Relaxed structures: Na2SnF6

In Na2SnF6, every Na atom was replaced by Li or K. Each began in the structure of Na2SnF6, and the atoms and the lattice relaxed within its symmetry.

Na2SnF6 (P-31m), relaxed in HSE06 (VASP):
{"group": "P-31m", "cell": {"a": 5.493, "c": 4.78}, "sites": [["F", "6k", 0, 0.2956, 0.2623], ["Na", "2c", "1/3", "2/3", 0], ["Sn", "1b", 0, 0, 0.5]]}

Na2SnF6 (P-31m), relaxed in r2SCAN (VASP):
{"group": "P-31m", "cell": {"a": 5.413, "c": 4.74}, "sites": [["F", "6k", 0, 0.3008, 0.2603], ["Na", "2c", "1/3", "2/3", 0], ["Sn", "1b", 0, 0, 0.5]]}

Li2SnF6 (P-31m), relaxed in HSE06 (VASP):
{"group": "P-31m", "cell": {"a": 4.963, "c": 4.582}, "sites": [["F", "6k", 0, 0.3243, 0.2471], ["Li", "2c", "1/3", "2/3", 0], ["Sn", "1b", 0, 0, 0.5]]}

K2SnF6 (P-31m), relaxed in HSE06 (VASP):
{"group": "P-31m", "cell": {"a": 6.141, "c": 5.006}, "sites": [["F", "6k", 0, 0.2662, 0.2762], ["K", "2c", "1/3", "2/3", 0], ["Sn", "1b", 0, 0, 0.5]]}

K2SnF6 (P-31m), relaxed in PBEsol (VASP):
{"group": "P-31m", "cell": {"a": 6.112, "c": 4.942}, "sites": [["F", "6k", 0, 0.2694, 0.273], ["K", "2c", "1/3", "2/3", 0], ["Sn", "1b", 0, 0, 0.5]]}
